Crystal record: Cs2RbMnO4 (Imm2)

The starting structure is a calculated one from the Open Quantum Materials Database.

Method
Structure relaxed by HSE06 in our DFT code. Relaxed separately: r2SCAN (our DFT code) and the machine-learned potential MACE-MPA-0.

Computing times, on virtual CPUs of a shared AMD EPYC server
Method | k-points | One run
HSE06 (our DFT code) | 5×5×5 | 89 s on 4 CPUs
r2SCAN (our DFT code) | 5×5×5 | 84 s on 1 CPU
r2SCAN+rVV10 (our DFT code) | 5×5×5 | 54 s on 1 CPU
HISS (our DFT code) | 3×3×3 | 68 s on 1 CPU
MACE-MPA-0 | n/a | under 1 s on 1 CPU
One run is the wall time to compute the 8-atom cell from scratch, at fixed geometry with those k-points, plus any analysis of its bands, orbitals and charges, which differs between methods.

The formation energy's elemental references include antiferromagnetic fcc Mn. Bulk Cs2RbMnO4 was computed with parallel spins. At its relaxed geometry under PBEsol, the lower of two antiparallel starts ends within 15 meV per magnetic atom, so the true order is left open.

Structure
The crystal is orthorhombic (Imm2). Its primitive cell in fractional coordinates:
a, b, c = 6.333, 6.333, 6.333 Å; α, β, γ = 119.26°, 94.6°, 115.52°
O 0.2087 0.9213 0.7126
O 0.2087 0.4961 0.2874
O 0.7607 0.4234 0.3373
O 0.0861 0.4234 0.6627
Mn 0.0616 0.5616 0.5
Rb 0.4873 0.4873 0
Cs 0.2513 0.009 0.2423
Cs 0.7667 0.009 0.7577

Stability
At 0 K, PBEsol in our DFT code finds no imaginary vibration at the zone centre, though MACE-MPA-0 finds it unstable, with imaginary vibration in a supercell of 64 atoms (down to 38i cm⁻¹).

Properties
Property | HSE06 | r2SCAN | MACE-MPA-0
Band gap (eV) | 3.63 | 2.06 | n/a
Formation energy (eV/atom) | −1.536 | −1.849 | n/a
Spin moment per atom (μB) | 0.25 | 0.25 | n/a
Volume per atom (Å³) | 23.23 | 22.72 | 23.82

Local-orbital PBEsol in the program CP2K disagrees on the band gap, giving 1.12 eV. The hybrid HISS in our DFT code disagrees on the band gap, giving 4.56 eV. PBEsol+DMFT in the program w2dynamics has no result, as its Monte Carlo chains stayed in different states.